Relaxed structures: CoPtSi2

Films of CoPtSi2 with (010) faces were cut to different thicknesses. Each has the bulk's composition, and bare surfaces. Indices refer to the conventional cell of the ordered crystal (Pmc21). The in-plane lattice was held at the bulk's, and all atoms relaxed.

The (010) surface of CoPtSi2 (Pmc21), 5.9 Å film, relaxed in r2SCAN:
8
Lattice="5.2742 0 0 0 3.3815 0 0 0 18.1269" pbc="T T F"
Pt 5.125 1.691 6.748
Si 3.619 0 7.261
Si 1.723 1.691 8.161
Co 0.082 0 8.829
Co 2.719 0 9.298
Si 4.36 1.691 9.966
Si 0.982 0 10.866
Pt 2.488 1.691 11.378

The (010) surface of CoPtSi2 (Pmc21), 11.8 Å film, relaxed in r2SCAN:
16
Lattice="5.2742 0 0 0 3.3815 0 0 0 24.017" pbc="T T F"
Pt 5.09 1.691 6.741
Si 3.577 0 7.245
Si 1.683 1.691 8.181
Co 0.054 0 8.8
Co 2.689 0 9.308
Si 4.341 1.691 9.92
Si 0.973 0 10.841
Pt 2.688 1.691 11.633
Pt 0.051 1.691 12.384
Si 3.61 0 13.177
Si 1.704 1.691 14.097
Co 0.052 0 14.709
Co 2.691 0 15.217
Si 4.32 1.691 15.836
Si 0.94 0 16.772
Pt 2.453 1.691 17.276

The (010) surface of CoPtSi2 (Pmc21), 17.7 Å film, relaxed in r2SCAN:
24
Lattice="5.2742 0 0 0 3.3815 0 0 0 29.9072" pbc="T T F"
Pt 5.079 1.691 6.73
Si 3.568 0 7.236
Si 1.665 1.691 8.178
Co 0.042 0 8.793
Co 2.677 0 9.294
Si 4.338 1.691 9.923
Si 0.963 0 10.839
Pt 2.676 1.691 11.619
Pt 0.04 1.691 12.38
Si 3.591 0 13.165
Si 1.691 1.691 14.104
Co 0.04 0 14.685
Co 2.677 0 15.222
Si 4.328 1.691 15.803
Si 0.954 0 16.742
Pt 2.677 1.691 17.527
Pt 0.039 1.691 18.288
Si 3.6 0 19.068
Si 1.701 1.691 19.984
Co 0.04 0 20.613
Co 2.679 0 21.114
Si 4.302 1.691 21.729
Si 0.931 0 22.671
Pt 2.442 1.691 23.177
